Relaxed structures: LuO2

Films of LuO2 with (010) faces were cut to different thicknesses. Each has the bulk's composition, and bare surfaces. The in-plane lattice was held at the bulk's, and all atoms relaxed.

LuO2 (C2/m), relaxed in r2SCAN+SOC:
{"group": "C2/m", "cell": {"a": 6.761, "b": 3.573, "c": 6.032, "beta": 95.77}, "sites": [["Lu", "4i", 0.1795, 0, 0.2278], ["O", "4i", 0.0959, 0.5, 0.4524], ["O", "4i", 0.1453, 0, 0.8535]]}

The (010) surface of LuO2 (C2/m), 3.6 Å film, relaxed in HSE06:
12
Lattice="6.0599 0.0006 0 -0.6738 6.7398 0 0 0 14.7814" pbc="T T F"
O 2.776 0.681 6.407
O 2.611 6.059 6.407
O 0.574 2.428 6.53
O 4.812 4.312 6.53
Lu 4.454 2.213 6.782
Lu 0.933 4.528 6.782
Lu 1.27 1.158 7.999
Lu 4.117 5.583 7.999
O 5.149 0.942 8.252
O 0.237 5.798 8.252
O 2.947 2.69 8.374
O 2.439 4.051 8.374

The (010) surface of LuO2 (C2/m), 3.6 Å film, relaxed in PBEsol:
12
Lattice="5.9929 -0.0001 0 -0.667 6.7153 0 0 0 14.7814" pbc="T T F"
O 2.718 0.684 6.396
O 2.608 6.031 6.396
O 0.58 2.422 6.531
O 4.746 4.293 6.531
Lu 4.398 2.197 6.777
Lu 0.928 4.518 6.777
Lu 1.262 1.161 8.005
Lu 4.064 5.554 8.005
O 5.079 0.936 8.251
O 0.247 5.779 8.251
O 2.941 2.673 8.385
O 2.385 4.042 8.385

The (010) surface of LuO2 (C2/m), 3.6 Å film, relaxed in r2SCAN:
12
Lattice="6.0353 -0.0037 0 -0.6758 6.7301 0 0 0 14.7814" pbc="T T F"
O 2.739 0.685 6.398
O 2.621 6.041 6.398
O 0.579 2.427 6.531
O 4.78 4.299 6.531
Lu 4.43 2.198 6.775
Lu 0.929 4.528 6.775
Lu 1.267 1.163 8.006
Lu 4.092 5.563 8.006
O 5.118 0.934 8.251
O 0.242 5.792 8.251
O 2.958 2.676 8.383
O 2.401 4.05 8.383

The (010) surface of LuO2 (C2/m), 3.6 Å film, relaxed in r2SCAN+SOC:
12
Lattice="6.0323 -0.0047 0 -0.6766 6.7271 0 0 0 14.7814" pbc="T T F"
O 2.739 0.685 6.399
O 2.617 6.037 6.399
O 0.578 2.426 6.532
O 4.777 4.296 6.532
Lu 4.428 2.197 6.777
Lu 0.928 4.525 6.777
Lu 1.266 1.162 8.005
Lu 4.089 5.561 8.005
O 5.116 0.933 8.25
O 0.24 5.79 8.25
O 2.955 2.674 8.382
O 2.401 4.049 8.382

The (010) surface of LuO2 (C2/m), 5.3 Å film, relaxed in HSE06:
18
Lattice="6.0599 0.0006 0 -0.6738 6.7398 0 0 0 16.5627" pbc="T T F"
O 2.806 0.695 6.488
O 2.58 6.045 6.488
Lu 4.544 2.191 6.61
O 0.624 2.446 6.564
O 4.762 4.294 6.564
Lu 0.842 4.549 6.61
O 5.118 0.999 8.281
Lu 1.347 1.204 8.281
O 3.051 2.749 8.281
O 2.335 3.992 8.281
Lu 4.039 5.537 8.281
O 0.268 5.742 8.281
Lu 4.544 2.191 9.953
O 0.624 2.446 9.999
O 4.762 4.294 9.999
Lu 0.842 4.549 9.953
O 2.806 0.695 10.075
O 2.58 6.045 10.075

The (010) surface of LuO2 (C2/m), 5.3 Å film, relaxed in PBEsol:
18
Lattice="5.9929 -0.0001 0 -0.667 6.7153 0 0 0 16.5627" pbc="T T F"
O 2.751 0.699 6.493
O 2.575 6.016 6.493
Lu 4.487 2.182 6.617
O 0.63 2.44 6.575
O 4.696 4.276 6.575
Lu 0.839 4.533 6.617
O 5.056 0.994 8.281
Lu 1.328 1.194 8.281
O 3.021 2.719 8.281
O 2.305 3.996 8.281
Lu 3.998 5.521 8.281
O 0.27 5.721 8.281
Lu 4.487 2.182 9.946
Lu 0.839 4.533 9.946
O 0.63 2.44 9.988
O 4.696 4.276 9.988
O 2.751 0.699 10.07
O 2.575 6.016 10.07

The (010) surface of LuO2 (C2/m), 5.3 Å film, relaxed in r2SCAN:
18
Lattice="6.0353 -0.0037 0 -0.6758 6.7301 0 0 0 16.5627" pbc="T T F"
O 2.766 0.698 6.487
O 2.594 6.028 6.487
Lu 4.517 2.181 6.61
O 0.626 2.446 6.569
O 4.733 4.28 6.569
Lu 0.842 4.545 6.61
O 5.089 0.992 8.281
Lu 1.335 1.2 8.281
O 3.043 2.726 8.281
O 2.317 4 8.281
Lu 4.024 5.527 8.281
O 0.27 5.734 8.281
Lu 4.517 2.181 9.953
O 0.626 2.446 9.994
O 4.733 4.28 9.994
Lu 0.842 4.545 9.953
O 2.766 0.698 10.076
O 2.594 6.028 10.076

The (010) surface of LuO2 (C2/m), 5.3 Å film, relaxed in r2SCAN+SOC:
18
Lattice="6.0323 -0.0047 0 -0.6766 6.7271 0 0 0 16.5627" pbc="T T F"
O 2.766 0.698 6.489
O 2.59 6.024 6.489
Lu 4.515 2.18 6.611
O 0.625 2.445 6.57
O 4.73 4.278 6.57
Lu 0.841 4.543 6.611
O 5.087 0.99 8.281
Lu 1.334 1.199 8.281
O 3.041 2.724 8.281
O 2.315 3.998 8.281
Lu 4.021 5.524 8.281
O 0.269 5.732 8.281
Lu 4.515 2.18 9.951
O 0.625 2.445 9.993
O 4.73 4.278 9.993
Lu 0.841 4.543 9.951
O 2.766 0.698 10.074
O 2.59 6.024 10.074

The (010) surface of LuO2 (C2/m), 7.1 Å film, relaxed in HSE06:
24
Lattice="6.0599 0.0006 0 -0.6738 6.7398 0 0 0 18.3441" pbc="T T F"
O 2.785 0.688 6.447
O 2.601 6.053 6.447
O 0.598 2.437 6.543
O 4.788 4.304 6.543
Lu 4.508 2.194 6.665
Lu 0.878 4.546 6.665
Lu 1.291 1.198 8.163
Lu 4.096 5.542 8.163
O 5.085 0.99 8.306
O 3.035 2.738 8.311
O 2.351 4.002 8.311
O 0.301 5.751 8.306
O 2.688 0.632 10.033
O 0.638 2.381 10.038
O 4.748 4.36 10.038
O 2.698 6.108 10.033
Lu 4.433 2.172 10.181
Lu 0.954 4.568 10.181
Lu 1.215 1.176 11.679
Lu 4.171 5.564 11.679
O 5.125 0.934 11.801
O 0.262 5.807 11.801
O 2.938 2.683 11.897
O 2.448 4.058 11.897

The (010) surface of LuO2 (C2/m), 7.1 Å film, relaxed in PBEsol:
24
Lattice="5.9929 -0.0001 0 -0.667 6.7153 0 0 0 18.3441" pbc="T T F"
O 2.728 0.691 6.454
O 2.598 6.025 6.454
O 0.605 2.432 6.557
O 4.721 4.283 6.557
Lu 4.451 2.183 6.676
Lu 0.875 4.532 6.676
Lu 1.273 1.19 8.172
Lu 4.053 5.525 8.172
O 5.021 0.985 8.313
O 3.008 2.713 8.322
O 2.318 4.003 8.322
O 0.305 5.73 8.313
O 2.652 0.645 10.022
O 0.639 2.373 10.031
O 4.687 4.343 10.031
O 2.674 6.07 10.022
Lu 4.386 2.167 10.172
Lu 0.94 4.548 10.172
Lu 1.209 1.175 11.668
Lu 4.117 5.54 11.668
O 5.055 0.925 11.787
O 0.271 5.79 11.787
O 2.932 2.667 11.891
O 2.394 4.048 11.891

The (010) surface of LuO2 (C2/m), 7.1 Å film, relaxed in r2SCAN:
24
Lattice="6.0353 -0.0037 0 -0.6758 6.7301 0 0 0 18.3441" pbc="T T F"
O 2.745 0.691 6.447
O 2.614 6.036 6.447
O 0.603 2.438 6.549
O 4.757 4.289 6.549
Lu 4.482 2.182 6.666
Lu 0.877 4.544 6.666
Lu 1.282 1.196 8.169
Lu 4.077 5.53 8.169
O 5.058 0.983 8.309
O 3.029 2.719 8.317
O 2.331 4.008 8.317
O 0.301 5.743 8.309
O 2.669 0.643 10.027
O 0.639 2.378 10.035
O 4.72 4.348 10.035
O 2.691 6.084 10.027
Lu 4.415 2.165 10.176
Lu 0.944 4.561 10.176
Lu 1.215 1.179 11.678
Lu 4.145 5.547 11.678
O 5.095 0.924 11.795
O 0.265 5.803 11.795
O 2.952 2.671 11.898
O 2.407 4.056 11.898

The (010) surface of LuO2 (C2/m), 7.1 Å film, relaxed in r2SCAN+SOC:
24
Lattice="6.0323 -0.0047 0 -0.6766 6.7271 0 0 0 18.3441" pbc="T T F"
O 2.746 0.691 6.449
O 2.61 6.031 6.449
O 0.602 2.437 6.551
O 4.754 4.286 6.551
Lu 4.48 2.181 6.669
Lu 0.876 4.542 6.669
Lu 1.281 1.195 8.169
Lu 4.074 5.527 8.169
O 5.055 0.981 8.31
O 3.026 2.716 8.318
O 2.329 4.006 8.318
O 0.3 5.741 8.31
O 2.668 0.643 10.026
O 0.639 2.377 10.034
O 4.717 4.345 10.034
O 2.688 6.08 10.026
Lu 4.413 2.164 10.175
Lu 0.943 4.559 10.175
Lu 1.214 1.178 11.675
Lu 4.142 5.544 11.675
O 5.092 0.922 11.793
O 0.263 5.8 11.793
O 2.948 2.668 11.895
O 2.407 4.055 11.895
